Relaxed structures: TiSSe

A uniaxial stress strained TiSSe along [1-100]. Positive strain is tensile. The atoms and the rest of the lattice relaxed, so that the only stress is the imposed one.

TiSSe (P-3m1), -2% uniaxial strain along [1-100], relaxed in PBE+D3(BJ) (VASP):
{"group": "C2/m", "cell": {"a": 5.792, "b": 3.427, "c": 11.447, "beta": 90.45}, "sites": [["S", "4i", 0.1668, 0.5, 0.1241], ["Se", "4i", 0.1667, 0.5, 0.6395], ["Ti", "2a", 0, 0, 0], ["Ti", "2c", 0, 0, 0.5]]}

TiSSe (P-3m1), -1% uniaxial strain along [1-100], relaxed in PBE+D3(BJ) (VASP):
{"group": "C2/m", "cell": {"a": 5.851, "b": 3.419, "c": 11.426, "beta": 90.22}, "sites": [["S", "4i", 0.1668, 0.5, 0.1239], ["Se", "4i", 0.1666, 0.5, 0.6392], ["Ti", "2a", 0, 0, 0], ["Ti", "2c", 0, 0, 0.5]]}

TiSSe (P-3m1), +1% uniaxial strain along [1-100], relaxed in PBE+D3(BJ) (VASP):
{"group": "C2/m", "cell": {"a": 5.969, "b": 3.406, "c": 11.384, "beta": 90.2}, "sites": [["S", "4i", 0.1666, 0.5, 0.8766], ["Se", "4i", 0.1667, 0.5, 0.3613], ["Ti", "2a", 0, 0, 0], ["Ti", "2c", 0, 0, 0.5]]}

TiSSe (P-3m1), +2% uniaxial strain along [1-100], relaxed in PBE+D3(BJ) (VASP):
{"group": "C2/m", "cell": {"a": 6.028, "b": 3.4, "c": 11.363, "beta": 90.37}, "sites": [["S", "4i", 0.1666, 0.5, 0.8769], ["Se", "4i", 0.1668, 0.5, 0.3615], ["Ti", "2a", 0, 0, 0], ["Ti", "2c", 0, 0, 0.5]]}

TiSSe (P-3m1), +2% uniaxial strain along [1-100], other dimensions held, relaxed in PBE+D3(BJ) (VASP):
{"group": "C2/m", "cell": {"a": 6.028, "b": 3.412, "c": 11.404, "beta": 90.0}, "sites": [["S", "4i", 0.1677, 0.5, 0.8775], ["Se", "4i", 0.1681, 0.5, 0.3621], ["Ti", "2a", 0, 0, 0], ["Ti", "2c", 0, 0, 0.5]]}
